Relaxed structures: CuAuAl2Se4

Hydrostatic pressure was applied to CuAuAl2Se4. The atoms and the lattice relaxed at each pressure.

CuAuAl2Se4 (I-4), at 1 GPa, relaxed in HSE06 (VASP):
{"group": "I-4", "cell": {"a": 5.728, "c": 11.071}, "sites": [["Al", "2b", 0, 0, 0.5], ["Al", "2d", 0, 0.5, 0.75], ["Au", "2c", 0, 0.5, 0.25], ["Cu", "2a", 0, 0, 0], ["Se", "8g", 0.231, 0.7381, 0.6193]]}

CuAuAl2Se4 (I-4), at 1 GPa, relaxed in PBEsol (Quantum ESPRESSO):
{"group": "I-4", "cell": {"a": 5.655, "c": 11.1}, "sites": [["Al", "2b", 0, 0, 0.5], ["Al", "2d", 0, 0.5, 0.75], ["Au", "2c", 0, 0.5, 0.25], ["Cu", "2a", 0, 0, 0], ["Se", "8g", 0.236, 0.261, 0.8815]]}

CuAuAl2Se4 (I-4), at 1 GPa, relaxed in r2SCAN (VASP):
{"group": "I-4", "cell": {"a": 5.704, "c": 11.079}, "sites": [["Al", "2b", 0, 0, 0.5], ["Al", "2d", 0, 0.5, 0.75], ["Au", "2c", 0, 0.5, 0.25], ["Cu", "2a", 0, 0, 0], ["Se", "8g", 0.2333, 0.7362, 0.6185]]}

CuAuAl2Se4 (I-4), at 2 GPa, relaxed in HSE06 (VASP):
{"group": "I-4", "cell": {"a": 5.702, "c": 11.024}, "sites": [["Al", "2b", 0, 0, 0.5], ["Al", "2d", 0, 0.5, 0.75], ["Au", "2c", 0, 0.5, 0.25], ["Cu", "2a", 0, 0, 0], ["Se", "8g", 0.2315, 0.7378, 0.6192]]}

CuAuAl2Se4 (I-4), at 2 GPa, relaxed in PBEsol (Quantum ESPRESSO):
{"group": "I-4", "cell": {"a": 5.631, "c": 11.054}, "sites": [["Al", "2b", 0, 0, 0.5], ["Al", "2d", 0, 0.5, 0.75], ["Au", "2c", 0, 0.5, 0.25], ["Cu", "2a", 0, 0, 0], ["Se", "8g", 0.2358, 0.2608, 0.8816]]}

CuAuAl2Se4 (I-4), at 2 GPa, relaxed in r2SCAN (VASP):
{"group": "I-4", "cell": {"a": 5.679, "c": 11.034}, "sites": [["Al", "2b", 0, 0, 0.5], ["Al", "2d", 0, 0.5, 0.75], ["Au", "2c", 0, 0.5, 0.25], ["Cu", "2a", 0, 0, 0], ["Se", "8g", 0.2336, 0.736, 0.6184]]}

CuAuAl2Se4 (I-4), at 4 GPa, relaxed in HSE06 (VASP):
{"group": "I-4", "cell": {"a": 5.654, "c": 10.934}, "sites": [["Al", "2b", 0, 0, 0.5], ["Al", "2d", 0, 0.5, 0.75], ["Au", "2c", 0, 0.5, 0.25], ["Cu", "2a", 0, 0, 0], ["Se", "8g", 0.2323, 0.7373, 0.6189]]}

CuAuAl2Se4 (I-4), at 4 GPa, relaxed in PBEsol (Quantum ESPRESSO):
{"group": "I-4", "cell": {"a": 5.588, "c": 10.968}, "sites": [["Al", "2b", 0, 0, 0.5], ["Al", "2d", 0, 0.5, 0.75], ["Au", "2c", 0, 0.5, 0.25], ["Cu", "2a", 0, 0, 0], ["Se", "8g", 0.2354, 0.2607, 0.8818]]}

CuAuAl2Se4 (I-4), at 4 GPa, relaxed in r2SCAN (VASP):
{"group": "I-4", "cell": {"a": 5.634, "c": 10.95}, "sites": [["Al", "2b", 0, 0, 0.5], ["Al", "2d", 0, 0.5, 0.75], ["Au", "2c", 0, 0.5, 0.25], ["Cu", "2a", 0, 0, 0], ["Se", "8g", 0.2342, 0.7356, 0.6183]]}
